Crystal record: Pb4S2SeTe (C2/m)

The starting structure is that of Pb2SSe (R-3m), with half of the Se replaced by Te in one ordered arrangement.

PBEsol: plane-wave DFT (VASP), gave the structure
HSE06: hybrid DFT (PySCF), at the PBEsol geometry
PET-MAD-S 1.6: machine-learned potential, relaxed for itself
SCAN: meta-GGA DFT (VASP), at the PBEsol geometry

Computing times, on virtual CPUs of a shared server
Method | k-points | One run
PBEsol (VASP) | 6×6×4 | not given
SCAN (VASP) | 6×6×4 | not given
HSE06 (PySCF) | 4×4×2 | 81 min on 1 CPU
PET-MAD-S 1.6 | n/a | under 1 s on 1 CPU
One run is the wall time to compute the 8-atom cell from scratch, at fixed geometry with those k-points, plus any analysis of its bands, orbitals and charges, which differs between methods.

Spin-orbit coupling is left out of the properties listed below, though the crystal holds Pb and Te. The formation energy's elemental references include the S8 molecule.

The crystal is monoclinic, C2/m (No. 12), with a = 14.271 Å, b = 4.304 Å, c = 7.445 Å, β = 99.9°. Its sites are S 4i (0.2437, 0, 0.748); Se 2a (0, 0, 0); Te 2d (0, 1/2, 1/2); Pb 4i (0.1373, 0, 0.369), 4i (0.3692, 0, 0.113).

Band gap (eV): PBEsol gives 0.32, HSE06 gives 0.85, SCAN gives 0.62
Formation energy (eV/atom): PBEsol gives −0.488, PET-MAD-S 1.6 gives −0.634
Volume per atom (Å³): PBEsol gives 28.15, PET-MAD-S 1.6 gives 29.44
Bulk modulus (GPa): PET-MAD-S 1.6 gives 49

In PBEsol the gap is nearly direct; the valence edge is mainly Pb s and S p; the conduction edge is mainly Pb p.

At 0 K, PET-MAD-S 1.6 finds no imaginary vibration in a supercell of 64 atoms.